Relaxed structures: NaAuF4

One point defect at a time was put into NaAuF4: F vacancy; Au vacancy; Na interstitial. The perfect cell has 24 atoms. Its lattice was held, and the atoms relaxed.

A neutral F vacancy in NaAuF4 (I4/mcm), 24-atom cell, spin-polarized, relaxed in PBE (GPAW):
23
Lattice="6.7434 -0.0091 0 1.7501 -6.5124 0 0 0 -8.1992" pbc="T T T"
F 6.495 -2.402 -7.625
F 7.814 -5.219 -6.285
F 2.813 -2.941 -6.285
Au 3.039 -4.918 -6.244
F 5.006 -4.664 -6.212
F 1.552 -0.371 -6.212
Au 5.481 -1.624 -6.041
F 6.741 -2.591 -4.607
F 4.357 -0.761 -4.599
Na 6.386 -4.877 -4.119
Na 2.114 -1.649 -4.119
F 4.14 -5.763 -3.466
F 1.952 -4.083 -3.49
Au 3.037 -4.916 -2.062
F 5.692 -3.572 -2.062
F 0.674 -1.316 -2.062
Au 5.455 -1.604 -1.996
F 6.964 -6.154 -1.879
F 3.497 -1.878 -1.879
F 1.909 -4.05 -0.672
F 4.138 -5.761 -0.634
Na 6.381 -4.645 -0.047
Na 1.888 -1.704 -0.047

A neutral Au vacancy in NaAuF4 (I4/mcm), 24-atom cell, spin-polarized, relaxed in PBE (GPAW):
23
Lattice="6.7434 -0.0091 0 1.7501 -6.5124 0 0 0 -8.1992" pbc="T T T"
Na 6.409 -4.786 -7.968
Na 2.024 -1.707 -7.968
F 6.944 -2.757 -7.13
Au 3.005 -4.9 -6.15
F 4.951 -4.622 -6.167
F 1.488 -0.34 -6.167
F 7.802 -5.19 -6.132
F 2.773 -2.948 -6.132
F 4.054 -0.537 -5.119
Na 6.34 -5.012 -4.33
Na 2.224 -1.582 -4.33
F 6.011 -2.04 -3.838
F 4.067 -5.716 -3.48
F 1.832 -4 -3.418
F 7.011 -6.199 -2.346
F 3.543 -1.923 -2.346
Au 2.983 -4.884 -2.054
Au 5.45 -1.61 -2.003
F 5.638 -3.531 -1.66
F 0.612 -1.286 -1.66
F 4.131 -5.765 -0.69
F 1.899 -4.051 -0.626
F 4.89 -1.179 -0.167

A neutral Na interstitial in NaAuF4 (I4/mcm), 24-atom cell, spin-polarized, relaxed in PBE (GPAW):
{"group": "C2/m", "cell": {"a": 8.199, "b": 10.708, "c": 8.199, "beta": 90.0}, "sites": [["Au", "4i", 0.2369, 0.5, 0.7485], ["Au", "4i", 0.248, 0, 0.7343], ["F", "8j", 0.0617, 0.3681, 0.7455], ["F", "8j", 0.0828, 0.1285, 0.2317], ["F", "8j", 0.2367, 0.1281, 0.9165], ["F", "8j", 0.2475, 0.1322, 0.5611], ["Na", "2a", 0, 0, 0], ["Na", "4g", 0, 0.2809, 0], ["Na", "4h", 0, 0.2491, 0.5]]}
